Computed properties of Sc3RhCo2Ge3 (Amm2)

The starting structure is a calculated one from the Open Quantum Materials Database.

Method
The geometry is from r2SCAN (our DFT code, 500 eV cutoff) under symmetry constraints. Single-point runs followed with the hybrid HSE06 (our DFT code). Values from PBEsol (our DFT code) follow a separate relaxation.

Computing times, on virtual CPUs of a shared AMD EPYC server
Method | k-points | One run
r2SCAN (our DFT code) | 8×6×6 | 1.9 min on 1 CPU
r2SCAN (VASP) | 8×6×6 | not given
PBEsol (our DFT code) | 8×6×6 | 71 s on 1 CPU
r2SCAN+rVV10 (our DFT code) | 8×6×6 | 90 s on 1 CPU
HSE06 (our DFT code) | 8×6×6 | 1.8 min on 8 CPUs
HISS (our DFT code) | 8×6×6 | 1.8 min on 8 CPUs
One run is the wall time to compute the 9-atom cell from scratch, at fixed geometry with those k-points, plus any analysis of its bands, orbitals and charges, which differs between methods.

The properties listed below are for a state with no moment on Co. HSE06 tends to make a metal's bands too wide and its moments too large, so a GGA is often nearer to measurement. The density of states is a broadened average over interpolated bands, and can be 20% or more from the value at the Fermi level itself.

Properties
Formation energy (eV/atom): r2SCAN gives −0.787, PBEsol gives −0.844
Volume per atom (Å³): r2SCAN gives 15.50, PBEsol gives 15.16
Bulk modulus (GPa): PBEsol gives 149
Density of states at E_F (states/eV per atom): r2SCAN gives 0.42, HSE06 gives 0.24, PBEsol gives 0.52
Shear modulus (GPa): PBEsol gives 79
Debye temperature from elasticity (K): PBEsol gives 449

It has no band gap in r2SCAN, and the states at the Fermi level are mainly Co d and Sc d. It has none in HSE06 or HISS either.

Stability
At 0 K, PBEsol finds no imaginary vibration at the zone centre, though the machine-learned potential PET-OMat-S finds it unstable, with imaginary vibration in a supercell of 72 atoms (down to 43i cm⁻¹).

Structure
data_Sc3RhCo2Ge3
_symmetry_space_group_name_H-M 'Amm2'
_symmetry_Int_Tables_number 38
_cell_length_a 3.812
_cell_length_b 11.134
_cell_length_c 6.572
_cell_angle_alpha 90
_cell_angle_beta 90
_cell_angle_gamma 90
loop_
_atom_site_label
_atom_site_fract_x
_atom_site_fract_y
_atom_site_fract_z
Sc1 0 0 0.0001
Sc2 0 0.2081 0.3611
Co1 0.5 0.3816 0.1964
Ge1 0 0 0.5948
Ge2 0.5 0.171 0.0691
Rh1 0.5 0 0.3397